Tetragonal Hf2MnIr from first principles

The starting structure is a calculated one from the Open Quantum Materials Database.

Method
Our DFT code relaxed the cell in r2SCAN, with our DFT code's soft PAW datasets, plane waves to 500 eV, Gaussian smearing of 0.1 eV. That geometry also served for the hybrid HSE06 (our DFT code) and PBEsol+SOC (VASP). A copy was also relaxed with PBEsol (our DFT code).

Computing times, on virtual CPUs of a shared AMD EPYC server
Method | k-points | One run
r2SCAN (our DFT code) | 11×11×6 | 41 s on 1 CPU
r2SCAN (VASP) | 11×11×6 | not given
PBEsol (our DFT code) | 11×11×6 | 26 s on 1 CPU
PBEsol+SOC (VASP) | 11×11×6 | not given
r2SCAN (our DFT code, second run) | 11×11×6 | 32 s on 1 CPU
HSE06 (our DFT code) | 10×10×6 | 55 s on 6 CPUs
PBEsol+DMFT (w2dynamics) | 12×12×6 | not given
One run is the wall time to compute the 4-atom cell from scratch, at fixed geometry with those k-points, plus any analysis of its bands, orbitals and charges, which differs between methods. DMFT's k-points and times are for primitive cells, which can have fewer atoms, and one run covers its bands and all the iterations of its loop.

The properties listed below are for a state with no moment on Mn. The formation energy's elemental references include antiferromagnetic fcc Mn. The Fermi velocity is from interpolated bands, which at times puts it 10 to 20% too low. HSE06 tends to make a metal's bands too wide and its moments too large, so a GGA is often nearer to measurement. The density of states is a broadened average over interpolated bands, and can be 20% or more from the value at the Fermi level itself.

Properties
Property | Method and value
Formation energy (eV/atom) | r2SCAN gives −0.602, PBEsol gives −0.607
Volume per atom (Å³) | r2SCAN gives 16.38, PBEsol gives 16.03
Bulk modulus (GPa) | PBEsol gives 206
Density of states at E_F (states/eV per atom) | r2SCAN gives 0.18, HSE06 gives 0.21, PBEsol gives 0.25, PBEsol+SOC gives 0.27
Highest phonon at Γ (cm⁻¹) | PBEsol gives 230
Mean Fermi velocity (10⁵ m/s) | r2SCAN gives 3.1, HSE06 gives 4.4, PBEsol gives 2.8

It has no band gap in r2SCAN. It has none in HSE06 either. With 15×15×8 k-points in place of 11×11×6, r2SCAN gives a density of states at E_F of 0.22 states/eV per atom and a mean Fermi velocity of 3.5 × 10⁵ m/s. Dynamical mean-field theory (PBEsol+DMFT in w2dynamics; U = 6 eV and J = 0.76 eV on Mn d) describes the paramagnet at 600 K. Such results depend on U and J. The paramagnet is a Fermi liquid. It has a mass enhancement of 1.1 and no large unscreened d moment.

Stability
At 0 K, PBEsol finds no imaginary vibration at the zone centre.

Structure
The crystal is tetragonal (P4/mmm). Its primitive cell in JSON:
{"lattice_angstrom": [[3.1966, 0.0, 0.0], [0.0, 3.1966, 0.0], [0.0, 0.0, 6.4123]], "species": ["Mn", "Hf", "Hf", "Ir"], "fractional": [[0.5, 0.5, 0.0], [0.0, 0.0, 0.2371], [0.0, 0.0, 0.7629], [0.5, 0.5, 0.5]]}